Mn8AgO13 (R-3)

The starting structure is that of NaTi8O13 (R-3), with Ti replaced by Mn, and Na replaced by Ag.

Method
VASP relaxed the atoms and the lattice in PBE+U, with PBE PAW potentials (O, Mn_pv, Ag), a 520 eV cutoff, Gaussian smearing of 0.05 eV, U = 3.9 eV on Mn d and 4×4×4 k-points along the computed cell's own vectors. r2SCAN was run once at that geometry, with no U, from the same starting spins. The spins are collinear and spin–orbit coupling is left out, so no moment has an orbital part. An atom's moment is the part within a sphere round it, so the atoms' moments needn't add up to the cell's. In a test, such moments on V to Ni lay typically 0.2 to 0.4 μB from measured ordered moments. In a test, a search of spin orders like the one below ended with antiparallel spins for three in four known antiferromagnets, and with parallel ones for seven in eight ferromagnets.

Computing times, on virtual CPUs of a shared server
Method | k-points | Work | Runs | Total CPU time
PBE+U (VASP) | 4×4×4 | 1 cell of 22 atoms, relaxed | 5 | 1.9 h
r2SCAN (VASP) | 4×4×4 | 1 cell of 22 atoms, fixed geometry | 1 | 38 min
A total includes any relaxation, mostly from another method's geometry, and further runs for band edges, spin states, other properties or references, whose cells and meshes can differ.

In a metal, r2SCAN tends to overstate moments. The PBE+U formation energy is against the pure elements, each relaxed by the same method but with no U on Mn. It includes the fitted corrections of Wang et al. (2021) that the Materials Project uses: −0.687 eV for each O and −1.668 eV for each Mn. In a test on known compounds, such values lay typically 0.05 eV per atom from measured enthalpies, and over 0.18 in one case of ten. It doesn't show whether the crystal is stable against other compounds.

Structure
The crystal is trigonal (R-3). Its 22-atom cell in extended XYZ format, in Å:
22
Lattice="3.9103 2.2576 4.7624 -3.9103 2.2576 4.7624 0 -4.5152 4.7624" pbc="T T T"
O 0 0 0
O -0.066 -1.633 4.751
O 1.447 0.76 4.751
O -1.381 0.873 4.751
O 0.066 1.633 9.536
O -1.447 -0.76 9.536
O 1.381 -0.873 9.536
O 0.521 -3.06 7.185
O 2.39 1.982 7.185
O -2.911 1.079 7.185
O -0.521 3.06 7.102
O -2.39 -1.982 7.102
O 2.911 -1.079 7.102
Mn 2.04 -2.336 8.325
Mn 1.003 2.935 8.325
Mn -3.044 -0.599 8.325
Mn -2.04 2.336 5.962
Mn -1.003 -2.935 5.962
Mn 3.044 0.599 5.962
Mn 0 0 3.729
Mn 0 0 10.559
Ag 0 0 7.144

Spin moments in μB, in the same order of atoms:
PBE+U: −0.01 −0.11 −0.11 −0.11 −0.11 −0.11 −0.11 −0.08 −0.08 −0.08 −0.08 −0.08 −0.08 4.04 4.04 4.04 4.04 4.04 4.04 3.55 3.55 0.02
r2SCAN: 0.07 −0.01 −0.01 −0.01 −0.01 −0.01 −0.01 0.01 0.01 0.01 0.01 0.01 0.01 3.87 3.87 3.87 3.87 3.87 3.87 3.34 3.34 0.03

Results
Net spin moment of the 22-atom cell: PBE+U gives 31.00 μB, r2SCAN gives 30.99 μB
Formation energy: PBE+U gives −1.789 eV/atom
Volume: PBE+U gives 11.47 Å³ per atom

In PBE+U the state given has parallel spins, and no gap or one of under 0.1 eV. Its spins started with sizes of 5 μB on Mn. The crystal was first relaxed from a start with parallel spins, and two other patterns of signs were then tried at that geometry. The first state is the one given. The nearest other had antiparallel spins that cancel, and lay 113 meV per atom of Mn above it. An order that wasn't tried may lie lower. The relaxation kept the symmetry of the atoms and their starting spins. Any distortions of under 0.02 Å were then averaged out.